Relaxed structures: Zr3C2

In Zr3C2, every Zr atom was replaced by Ti, Nb or Hf. Each began in the structure of Zr3C2, and the atoms and the lattice relaxed within its symmetry.

Zr3C2 (R3m), relaxed in PBEsol:
{"group": "R3m", "cell": {"a": 3.317, "c": 24.136}, "sites": [["C", "3a", 0, 0, 0.3857], ["C", "3a", 0, 0, 0.5029], ["Zr", "3a", 0, 0, 0.0053], ["Zr", "3a", 0, 0, 0.2174], ["Zr", "3a", 0, 0, 0.7777]]}

Ti3C2 (R3m), relaxed in PBEsol:
{"group": "R3m", "cell": {"a": 3.064, "c": 21.804}, "sites": [["C", "3a", 0, 0, 0.3851], ["C", "3a", 0, 0, 0.503], ["Ti", "3a", 0, 0, 0.0047], ["Ti", "3a", 0, 0, 0.2183], ["Ti", "3a", 0, 0, 0.7777]]}

Ti3C2 (R3m), relaxed in r2SCAN:
{"group": "R3m", "cell": {"a": 3.086, "c": 22.072}, "sites": [["C", "3a", 0, 0, 0.4967], ["C", "3a", 0, 0, 0.6156], ["Ti", "3a", 0, 0, 0.2222], ["Ti", "3a", 0, 0, 0.7819], ["Ti", "3a", 0, 0, 0.9947]]}

Nb3C2 (R3m), relaxed in r2SCAN:
{"group": "R3m", "cell": {"a": 3.154, "c": 22.724}, "sites": [["C", "3a", 0, 0, 0.4951], ["C", "3a", 0, 0, 0.6157], ["Nb", "3a", 0, 0, 0.2226], ["Nb", "3a", 0, 0, 0.7781], ["Nb", "3a", 0, 0, 0.9995]]}

Hf3C2 (R3m), relaxed in PBEsol:
{"group": "R3m", "cell": {"a": 3.273, "c": 23.662}, "sites": [["C", "3a", 0, 0, 0.3854], ["C", "3a", 0, 0, 0.5029], ["Hf", "3a", 0, 0, 0.0046], ["Hf", "3a", 0, 0, 0.2183], ["Hf", "3a", 0, 0, 0.7778]]}

Hf3C2 (R3m), relaxed in r2SCAN:
{"group": "R3m", "cell": {"a": 3.296, "c": 23.903}, "sites": [["C", "3a", 0, 0, 0.4969], ["C", "3a", 0, 0, 0.6152], ["Hf", "3a", 0, 0, 0.2221], ["Hf", "3a", 0, 0, 0.782], ["Hf", "3a", 0, 0, 0.9949]]}

Nb3C2 (R3m), held on the lattice of Zr3C2, relaxed in PBEsol:
{"group": "R3m", "cell": {"a": 3.317, "c": 24.136}, "sites": [["C", "3a", 0, 0, 0.3851], ["C", "3a", 0, 0, 0.503], ["Nb", "3a", 0, 0, 0.0084], ["Nb", "3a", 0, 0, 0.2141], ["Nb", "3a", 0, 0, 0.7783]]}

Nb3C2 (R3m), held on the lattice of Zr3C2, relaxed in r2SCAN:
{"group": "R3m", "cell": {"a": 3.348, "c": 24.45}, "sites": [["C", "3a", 0, 0, 0.3843], ["C", "3a", 0, 0, 0.5035], ["Nb", "3a", 0, 0, 0.0088], ["Nb", "3a", 0, 0, 0.2138], ["Nb", "3a", 0, 0, 0.7785]]}
